Relaxed structures: ZrSSe

One point defect at a time was put into ZrSSe: S vacancy; Se vacancy; S-on-Se antisite. The perfect cell has 27 atoms. Its lattice was held, and the atoms relaxed.

A neutral S vacancy in ZrSSe (P3m1), 27-atom cell, spin-polarized, relaxed in rev-vdW-DF2 (VASP):
{"group": "R3m", "cell": {"a": 11.128, "c": 17.955}, "sites": [["S", "3a", 0, 0, 0.1378], ["S", "3a", 0, 0, 0.467], ["S", "18c", 0.0079, 0.3383, 0.4721], ["Se", "9b", 0.104, 0.208, 0.6464], ["Se", "9b", 0.1092, 0.5546, 0.9742], ["Se", "9b", 0.1092, 0.2184, 0.9739], ["Zr", "9b", 0.2089, 0.4178, 0.5623], ["Zr", "9b", 0.2213, 0.1106, 0.217], ["Zr", "9b", 0.2218, 0.4437, 0.2117]]}

A neutral Se vacancy in ZrSSe (P3m1), 27-atom cell, spin-polarized, relaxed in rev-vdW-DF2 (VASP):
{"group": "R3m", "cell": {"a": 11.128, "c": 17.955}, "sites": [["S", "9b", 0.2086, 0.1043, 0.9138], ["S", "9b", 0.2163, 0.1081, 0.5864], ["S", "9b", 0.2209, 0.4418, 0.9184], ["Se", "3a", 0, 0, 0.0936], ["Se", "3a", 0, 0, 0.4214], ["Se", "18c", 0.002, 0.3261, 0.7539], ["Zr", "9b", 0.0856, 0.5428, 0.3188], ["Zr", "9b", 0.1103, 0.2206, 0.3291], ["Zr", "9b", 0.1109, 0.2218, 0.0027]]}

A neutral S-on-Se antisite in ZrSSe (P3m1), 27-atom cell, relaxed in rev-vdW-DF2 (VASP):
{"group": "R3m", "cell": {"a": 11.128, "c": 17.955}, "sites": [["S", "3a", 0, 0, 0.7441], ["S", "9b", 0.2217, 0.4435, 0.2507], ["S", "9b", 0.2218, 0.4436, 0.5842], ["S", "9b", 0.222, 0.111, 0.2512], ["Se", "3a", 0, 0, 0.0873], ["Se", "3a", 0, 0, 0.4211], ["Se", "18c", 0.0002, 0.3341, 0.4209], ["Zr", "9b", 0.11, 0.2201, 0.6632], ["Zr", "9b", 0.1108, 0.5554, 0.9961], ["Zr", "9b", 0.111, 0.2219, 0.9953]]}
